Relaxed structures: Mg2HfGa5

In Mg2HfGa5, one Ga atom in 20 (next to 8 Ga and 4 Hf) was replaced by Si or Sn. All runs used one cell of 32 atoms, in which the atoms and the lattice relaxed.

Mg2HfGa5 (C2/m), relaxed in r2SCAN:
{"group": "C2/m", "cell": {"a": 5.684, "b": 5.679, "c": 9.04, "beta": 108.32}, "sites": [["Ga", "2b", 0, 0.5, 0], ["Ga", "8j", 0.1252, 0.2498, 0.749], ["Hf", "2a", 0, 0, 0], ["Mg", "4i", 0.2478, 0, 0.4956]]}

Mg2HfGa5 (C2/m), relaxed in PBEsol:
{"group": "C2/m", "cell": {"a": 5.668, "b": 5.664, "c": 9.015, "beta": 108.28}, "sites": [["Ga", "2b", 0, 0.5, 0], ["Ga", "8j", 0.1247, 0.2502, 0.7504], ["Hf", "2a", 0, 0, 0], ["Mg", "4i", 0.2482, 0, 0.4964]]}

Si substituting for Ga (next to 8 Ga and 4 Hf) in Mg2HfGa5 (C2/m), 1 in 20, relaxed in r2SCAN:
{"group": "C2/m", "cell": {"a": 11.286, "b": 11.277, "c": 9.117, "beta": 108.1}, "sites": [["Ga", "2b", 0, 0.5, 0], ["Ga", "4e", 0.25, 0.25, 0], ["Ga", "8j", 0.0607, 0.1244, 0.7462], ["Ga", "8j", 0.0622, 0.3753, 0.7504], ["Ga", "8j", 0.187, 0.3751, 0.2483], ["Ga", "8j", 0.1882, 0.1246, 0.2552], ["Hf", "4g", 0, 0.2425, 0], ["Hf", "4i", 0.2427, 0, 0.0012], ["Mg", "4i", 0.1247, 0.5, 0.5003], ["Mg", "4i", 0.1269, 0, 0.5062], ["Mg", "8j", 0.1243, 0.2504, 0.4975], ["Si", "2a", 0, 0, 0]]}

Si substituting for Ga (next to 8 Ga and 4 Hf) in Mg2HfGa5 (C2/m), 1 in 20, relaxed in PBEsol:
{"group": "C2/m", "cell": {"a": 11.26, "b": 11.253, "c": 9.083, "beta": 108.14}, "sites": [["Ga", "2b", 0, 0.5, 0], ["Ga", "4e", 0.25, 0.25, 0], ["Ga", "8j", 0.061, 0.1243, 0.7473], ["Ga", "8j", 0.0626, 0.3752, 0.7519], ["Ga", "8j", 0.1866, 0.375, 0.2466], ["Ga", "8j", 0.1878, 0.1246, 0.2538], ["Hf", "4g", 0, 0.2423, 0], ["Hf", "4i", 0.2426, 0, 0.0014], ["Mg", "4i", 0.1246, 0.5, 0.4998], ["Mg", "4i", 0.127, 0, 0.5062], ["Mg", "8j", 0.1244, 0.2504, 0.4979], ["Si", "2a", 0, 0, 0]]}

Sn substituting for Ga (next to 8 Ga and 4 Hf) in Mg2HfGa5 (C2/m), 1 in 20, relaxed in r2SCAN:
{"group": "C2/m", "cell": {"a": 11.43, "b": 11.417, "c": 9.119, "beta": 108.46}, "sites": [["Ga", "2b", 0, 0.5, 0], ["Ga", "4e", 0.25, 0.25, 0], ["Ga", "8j", 0.0613, 0.3758, 0.748], ["Ga", "8j", 0.0651, 0.1276, 0.7447], ["Ga", "8j", 0.1886, 0.3759, 0.253], ["Ga", "8j", 0.1931, 0.1284, 0.2543], ["Hf", "4g", 0, 0.2553, 0], ["Hf", "4i", 0.2446, 0.5, 0.0005], ["Mg", "4i", 0.1249, 0, 0.498], ["Mg", "4i", 0.1257, 0.5, 0.5038], ["Mg", "8j", 0.1233, 0.2502, 0.4936], ["Sn", "2a", 0, 0, 0]]}

Sn substituting for Ga (next to 8 Ga and 4 Hf) in Mg2HfGa5 (C2/m), 1 in 20, relaxed in PBEsol:
{"group": "C2/m", "cell": {"a": 11.405, "b": 11.395, "c": 9.089, "beta": 108.6}, "sites": [["Ga", "2b", 0, 0.5, 0], ["Ga", "4e", 0.25, 0.25, 0], ["Ga", "8j", 0.0612, 0.3759, 0.7493], ["Ga", "8j", 0.0655, 0.1276, 0.7462], ["Ga", "8j", 0.1884, 0.376, 0.2517], ["Ga", "8j", 0.1929, 0.1287, 0.2527], ["Hf", "4g", 0, 0.2553, 0], ["Hf", "4i", 0.2446, 0.5, 0.0003], ["Mg", "4i", 0.1246, 0, 0.4967], ["Mg", "4i", 0.1257, 0.5, 0.5038], ["Mg", "8j", 0.1234, 0.2502, 0.4939], ["Sn", "2a", 0, 0, 0]]}
